Tetragonal Mn7Pt from first principles

This crystal was built from Fe7Pt (P4/mmm; itself made from PtNi3 by substitution) by replacing Fe by Mn.

How was it computed?
The geometry is from PBEsol (VASP, 500 eV cutoff) under symmetry constraints. Values from the machine-learned potential SevenNet-0 follow a separate relaxation.

Computing times, on virtual CPUs of a shared Intel Xeon server
Method | k-points | One run
PBEsol (VASP) | 9×9×6 | not given
SevenNet-0 | n/a | under 1 s on 1 CPU
PBEsol+DMFT (w2dynamics) | 12×12×6 | 10 min on 16 CPUs
One run is the wall time to compute the 8-atom cell from scratch, at fixed geometry with those k-points, plus any analysis of its bands, orbitals and charges, which differs between methods. DMFT's k-points and times are for primitive cells, which can have fewer atoms, and one run covers its bands and all the iterations of its loop.

The cell's proportions changed by 38% as it relaxed. Under PBEsol, the cell relaxed in another spin state than its last run found. The relaxed state has a net moment of 1.1 μB per cell, against 2.7, and lies 0.622 eV per cell lower. The last PBEsol run on this cell left a force of 0.18 eV/Å and a stress of 8.4 GPa, so it isn't at rest in the electronic state that this run found. That state may be a false one, with values that are far off. The formation energy's elemental references include antiferromagnetic fcc Mn. Bulk Mn7Pt was computed with parallel spins. At its relaxed geometry under PBEsol, one antiparallel start ends about 85 meV per magnetic atom lower, so the moment, gap and stability given are not the ground state's.

What does the calculation predict?
Property | Method and value
Formation energy (eV/atom) | SevenNet-0 gives 0.041
Volume per atom (Å³) | SevenNet-0 gives 11.34
Bulk modulus (GPa) | SevenNet-0 gives 173

Dynamical mean-field theory (PBEsol+DMFT in w2dynamics; U = 6 eV and J = 0.76 eV on Mn d) describes the paramagnet at 600 K. Such results depend on U and J. The paramagnet is a metal whose quasiparticles are damped, so its mass enhancement is rough. It has a mass enhancement of 2.8 and unscreened d moments of up to 2.0 μB.

What is known of its stability?
At 0 K, SevenNet-0 finds it unstable, with imaginary vibration in a supercell of 64 atoms (down to 75i cm⁻¹).

Where are the atoms?
{"space_group": "P4/mmm (No. 123)", "abc_angstrom": [3.6, 3.6, 7.05], "angles": [90, 90, 90], "sites": [["Mn", "4i", 0, 0.5, 0.2645], ["Mn", "1c", 0.5, 0.5, 0], ["Mn", "1d", 0.5, 0.5, 0.5], ["Mn", "1b", 0, 0, 0.5], ["Pt", "1a", 0, 0, 0]]}